Computed properties of CoCuPtAl2 (Pmm2)

CoCuPtAl2 was built from CoAg2Al2 (Imm2; itself made from Al by substitution) by replacing Ag by Cu, then making a 1 + 1 superlattice of Cu and Pt (010) planes (on the ordered crystal's own axes).

How was it computed?
We optimised the atoms and lattice with plane-wave r2SCAN in VASP, keeping the symmetry. We then ran v2-sregTM (VASP) on the result. For comparison we relaxed it with PBEsol (VASP) and the machine-learned potential PET-OMat-S.

Computing times, on virtual CPUs of a shared Intel Xeon server
Method | k-points | One run
r2SCAN (VASP) | 11×9×2 | not given
r2SCAN (GPAW) | 11×9×2 | 3.9 min on 8 CPUs
PBEsol (VASP) | 11×9×2 | not given
v2-sregTM (VASP) | 11×9×2 | not given
TPSS (VASP) | 11×9×2 | not given
PET-OMat-S | n/a | under 1 s on 1 CPU
One run is the wall time to compute the 10-atom cell from scratch, at fixed geometry with those k-points, plus any analysis of its bands, orbitals and charges, which differs between methods.

The properties listed below are for a state with no moment on Co. v2-sregTM is a simplified and regularised form of Tao and Mo's meta-GGA. The density of states is a broadened average over interpolated bands, and can be 20% or more from the value at the Fermi level itself.

Where are the atoms?
The crystal is orthorhombic (Pmm2). Its primitive cell in POSCAR format:
CoCuPtAl2
1.0
0 2.7926 0
0 0 3.5277
13.1989 0 0
Al Co Pt Cu
4 2 2 2
Direct
0 0 0.0136
0.5 0.5 0.5136
0 0 0.3967
0.5 0.5 0.8953
0 0 0.5888
0.5 0.5 0.0838
0 0 0.8037
0 0 0.2035
0.5 0.5 0.3082
0.5 0.5 0.6928

What is known of its stability?
At 0 K, PET-OMat-S finds no imaginary vibration in a supercell of 80 atoms.

What does the calculation predict?
Property | Method and value
Formation energy (eV/atom) | r2SCAN gives −0.343, PBEsol gives −0.365, PET-OMat-S gives −0.363
Volume per atom (Å³) | r2SCAN gives 13.00, PBEsol gives 12.93, PET-OMat-S gives 13.39
Bulk modulus (GPa) | PET-OMat-S gives 148
Density of states within 0.4 eV of E_F (states/eV per atom) | r2SCAN gives 0.48, PBEsol gives 0.57, v2-sregTM gives 0.52

It has no band gap in r2SCAN.